Tetragonal Mo8MnCoPt2Ni4 from first principles

This crystal was modelled from Fe4CoPtNi2 (P4/mmm; itself made from CoFe by substitution) by replacing Fe by Mo, then replacing 50% of the Co by Mn in an ordered pattern.

We optimised the atoms and lattice with plane-wave PBEsol, keeping the symmetry. For comparison we relaxed it with the machine-learned potential PET-OMat-S and r2SCAN.

Computing times, on virtual CPUs of a shared Intel Xeon (Granite Rapids) server
Method | k-points | One run
PBEsol | 6×6×6 | 2 min on 6 CPUs
r2SCAN | 6×6×6 | 2.3 min on 12 CPUs
PET-OMat-S | n/a | under 1 s on 1 CPU
One run is the wall time to compute the 16-atom cell from scratch, at fixed geometry with those k-points, plus any analysis of its bands, orbitals and charges, which differs between methods.

The formation energy's elemental references include antiferromagnetic fcc Mn. The spins were started parallel, and another order may lie lower.

Formation energy (eV/atom): PBEsol gives −0.095, PET-OMat-S gives −0.067, r2SCAN gives −0.034
Spin moment per atom (μB): PBEsol gives 0.08, r2SCAN gives 0.11
Volume per atom (Å³): PBEsol gives 13.29, PET-OMat-S gives 13.69, r2SCAN gives 13.52
Bulk modulus (GPa): PBEsol gives 275, PET-OMat-S gives 236

It has no band gap in PBEsol, and the states at the Fermi level are mainly Mo d and Ni d.

At 0 K, PET-OMat-S finds no imaginary vibration in a supercell of 64 atoms.

The crystal is tetragonal (I4/mmm). Its primitive cell in extended XYZ format, in Å:
16
Lattice="-3.7289 3.7289 0 -3.7289 -3.7289 0 -3.7289 0 7.6442" pbc="T T T"
Mo -5.604 0 2.019
Mo -1.854 0 2.019
Mo -5.604 0 5.626
Mo -9.311 0 5.626
Mo -3.729 -1.875 2.019
Mo -3.729 1.875 2.019
Mo -7.458 1.854 5.626
Mo -7.458 -1.854 5.626
Mn -7.458 0 3.822
Co -3.729 0 3.822
Ni -5.593 1.864 3.822
Ni -5.593 -1.864 3.822
Ni -1.864 -1.864 0
Ni -1.864 1.864 0
Pt -7.458 0 0.001
Pt -7.458 0 7.643